Computed properties of Ca2CdZnS4 (Pmm2)

Ca2CdZnS4 was derived from Mg2CdZnSe4 (I-42m) by replacing Mg by Ca, then rearranging the Zn and Cd atoms into a pattern of space group Pmm2, then replacing Se by S.

The geometry is from HSE06 (VASP, 450 eV cutoff) under symmetry constraints. Values from r2SCAN (VASP) and the machine-learned potential PET-MAD-S 1.6+D3(BJ) follow a separate relaxation.

Computing times, on virtual CPUs of a shared AMD EPYC server
Method | k-points | One run
HSE06 (VASP) | 4×2×3 | 4.3 min on 12 CPUs
r2SCAN (VASP) | 6×3×4 | 3.9 min on 2 CPUs
SCAN0 (VASP) | 3×2×2 | 3.4 min on 4 CPUs
PET-MAD-S 1.6+D3(BJ) | n/a | under 1 s on 1 CPU
One run is the wall time to compute the 8-atom cell from scratch, at fixed geometry with those k-points, plus any analysis of its bands, orbitals and charges, which differs between methods. Semilocal runs correct the energies, forces and stresses of HSE06 (VASP) for a coarse k-mesh, and a single run's time leaves them out.

The formation energy's elemental references include the S8 molecule. The HSE06 k-mesh is coarse, which can put its gap about 0.05 eV off.

data_Ca2CdZnS4
_symmetry_space_group_name_H-M 'Pmm2'
_symmetry_Int_Tables_number 25
_cell_length_a 4.195
_cell_length_b 8.434
_cell_length_c 6.029
_cell_angle_alpha 90
_cell_angle_beta 90
_cell_angle_gamma 90
loop_
_atom_site_label
_atom_site_fract_x
_atom_site_fract_y
_atom_site_fract_z
Ca1 0.5 0.2413 0.5007
Zn1 0 0 0.0017
Cd1 0 0.5 0.0014
S1 0 0.2363 0.2198
S2 0.5 0 0.7967
S3 0.5 0.5 0.7592

Property | HSE06 | r2SCAN | PET-MAD-S 1.6+D3(BJ)
Band gap (eV) | 3.10 | 2.47 | n/a
Formation energy (eV/atom) | −1.376 | −1.452 | −1.530
Volume per atom (Å³) | 26.66 | 26.48 | 26.00
Bulk modulus (GPa) | n/a | n/a | 54
Harmonic-mean electron mass (m_e) | n/a | 0.267 | n/a
Harmonic-mean hole mass (m_e) | n/a | 1.61 | n/a

In HSE06 the gap is indirect; the conduction edge is mainly S s, Cd s and Zn s. SCAN0 typically makes a semiconductor's gap 0.7 eV too wide. The hybrid SCAN0 in the program VASP disagrees on the band gap, giving 4.01 eV.

At 0 K, PET-MAD-S 1.6+D3(BJ) finds no imaginary vibration in a supercell of 32 atoms.